Relaxed structures: CdAl2Se4

In CdAl2Se4, every Al atom was replaced by Ga or In. Each began in the structure of CdAl2Se4, and the atoms and the lattice relaxed within its symmetry.

CdAl2Se4 (I-4), relaxed in PBEsol (VASP):
{"group": "I-4", "cell": {"a": 5.743, "c": 10.738}, "sites": [["Al", "2b", 0, 0, 0.5], ["Al", "2d", 0, 0.5, 0.75], ["Cd", "2a", 0, 0, 0], ["Se", "8g", 0.2252, 0.2391, 0.3609]]}

CdGa2Se4 (I-4), relaxed in PBEsol (VASP):
{"group": "I-4", "cell": {"a": 5.728, "c": 10.782}, "sites": [["Cd", "2a", 0, 0, 0], ["Ga", "2b", 0, 0, 0.5], ["Ga", "2d", 0, 0.5, 0.75], ["Se", "8g", 0.2225, 0.2444, 0.3599]]}

CdIn2Se4 (I-4), relaxed in PBEsol (VASP):
{"group": "I-4", "cell": {"a": 5.848, "c": 11.548}, "sites": [["Cd", "2a", 0, 0, 0], ["In", "2b", 0, 0, 0.5], ["In", "2d", 0, 0.5, 0.75], ["Se", "8g", 0.2217, 0.2714, 0.3611]]}

CdGa2Se4 (I-4), held on the lattice of CdAl2Se4, relaxed in PBEsol (VASP):
{"group": "I-4", "cell": {"a": 5.743, "c": 10.738}, "sites": [["Cd", "2a", 0, 0, 0], ["Ga", "2b", 0, 0, 0.5], ["Ga", "2d", 0, 0.5, 0.75], ["Se", "8g", 0.2228, 0.244, 0.3598]]}
